Crystal record: Dy6Co2Ga (Immm)

The starting structure is Materials Project mp-1106164.

Method
VASP relaxed the atoms and the lattice in PBE, with PBE PAW potentials (Co, Ga_d, Dy_3), a 520 eV cutoff, Gaussian smearing of 0.1 eV and 4×4×4 k-points along the computed cell's own vectors. The spins are collinear and spin–orbit coupling is left out, so no moment has an orbital part. An atom's moment is the part within a sphere round it, so the atoms' moments needn't add up to the cell's.

Computing times, on virtual CPUs of a shared server
Method | k-points | Work | Runs | Total CPU time
PBE (VASP) | 4×4×4 | 1 cell of 18 atoms, relaxed | 4 | 5.7 h
A total includes any relaxation, mostly from another method's geometry, and further runs for band edges, spin states, other properties or references, whose cells and meshes can differ.

The 4f electrons of Dy are frozen in the core, as in Dy³⁺, so no computed moment includes theirs. By Hund's rules the free ion has 10 μB, from spin and orbit together, and a crystal's field can lower that. The PBE formation energy is against the pure elements, each relaxed by the same method, and has no fitted corrections. In a test on known compounds, such values lay typically 0.05 eV per atom from measured enthalpies, and over 0.18 in one case of ten. It doesn't show whether the crystal is stable against other compounds.

Structure
The crystal is orthorhombic, Immm (No. 71), with a = 9.239 Å, b = 9.545 Å, c = 9.836 Å. These and the sites are of the conventional cell, and the computed one has 18 atoms.

Element | Site | Position | Spin moment in PBE, without the 4f electrons of Dy (μB)
Co | 4h | 0, 0.1637, 1/2 | 0.00
Co | 4i | 0, 0, 0.1144 | 0.00
Ga | 2b | 1/2, 0, 0 | 0.00
Ga | 2d | 0, 1/2, 0 | 0.00
Dy | 8l | 0, 0.3029, 0.2615 | 0.00
Dy | 8m | 0.1876, 0, 0.3261 | 0.00
Dy | 8n | 0.2195, 0.1808, 0 | 0.00

Results
Property | Method and value
Net spin moment of the 18-atom cell, without the 4f electrons of Dy | PBE gives 0.00 μB
Formation energy | PBE gives −0.294 eV/atom
Volume | PBE gives 24.09 Å³ per atom

In PBE the state given has no atom with a moment of 0.1 μB or more, and no gap or one of under 0.1 eV. Its spins started with sizes of 2.5 μB on Co. The crystal was first relaxed from a start with parallel spins, and two other patterns of signs were then tried at that geometry. Both ended with much the same moments as the first. An order that wasn't tried may lie lower. The relaxation kept the symmetry of the atoms and their starting spins. Any distortions of under 0.02 Å were then averaged out.